Relaxed structures: Mn3CoSn4

In Mn3CoSn4, every Sn atom was replaced by Ga or In. Each began in the structure of Mn3CoSn4, and the atoms and the lattice relaxed within its symmetry.

Mn3CoSn4 (P4/mmm), spin-polarized, relaxed in PBEsol (VASP):
{"group": "P4/mmm", "cell": {"a": 3.05, "c": 14.393}, "sites": [["Co", "1b", 0, 0, 0.5], ["Mn", "1a", 0, 0, 0], ["Mn", "2g", 0, 0, 0.2643], ["Sn", "2h", 0.5, 0.5, 0.1315], ["Sn", "2h", 0.5, 0.5, 0.389]]}

Mn3CoSn4 (P4/mmm), spin-polarized, relaxed in SOGGA (VASP):
{"group": "P4/mmm", "cell": {"a": 3.038, "c": 14.171}, "sites": [["Co", "1b", 0, 0, 0.5], ["Mn", "1a", 0, 0, 0], ["Mn", "2g", 0, 0, 0.2615], ["Sn", "2h", 0.5, 0.5, 0.1301], ["Sn", "2h", 0.5, 0.5, 0.3876]]}

Mn3CoGa4 (P4/mmm), spin-polarized, relaxed in PBEsol (VASP):
{"group": "P4/mmm", "cell": {"a": 2.709, "c": 13.584}, "sites": [["Co", "1b", 0, 0, 0.5], ["Ga", "2h", 0.5, 0.5, 0.1298], ["Ga", "2h", 0.5, 0.5, 0.3869], ["Mn", "1a", 0, 0, 0], ["Mn", "2g", 0, 0, 0.2595]]}

Mn3CoIn4 (P4/mmm), spin-polarized, relaxed in PBEsol (VASP):
{"group": "P4/mmm", "cell": {"a": 2.962, "c": 14.563}, "sites": [["Co", "1b", 0, 0, 0.5], ["In", "2h", 0.5, 0.5, 0.1297], ["In", "2h", 0.5, 0.5, 0.3878], ["Mn", "1a", 0, 0, 0], ["Mn", "2g", 0, 0, 0.2598]]}

Mn3CoIn4 (P4/mmm), spin-polarized, relaxed in SOGGA (VASP):
{"group": "P4/mmm", "cell": {"a": 2.951, "c": 14.509}, "sites": [["Co", "1b", 0, 0, 0.5], ["In", "2h", 0.5, 0.5, 0.1297], ["In", "2h", 0.5, 0.5, 0.3876], ["Mn", "1a", 0, 0, 0], ["Mn", "2g", 0, 0, 0.2597]]}

Mn3CoIn4 (P4/mmm), held on the lattice of Mn3CoSn4, spin-polarized, relaxed in PBEsol (VASP) (doubtful):
{"group": "P4/mmm", "cell": {"a": 3.05, "c": 14.393}, "sites": [["Co", "1b", 0, 0, 0.5], ["In", "2h", 0.5, 0.5, 0.1309], ["In", "2h", 0.5, 0.5, 0.3895], ["Mn", "1a", 0, 0, 0], ["Mn", "2g", 0, 0, 0.262]]}
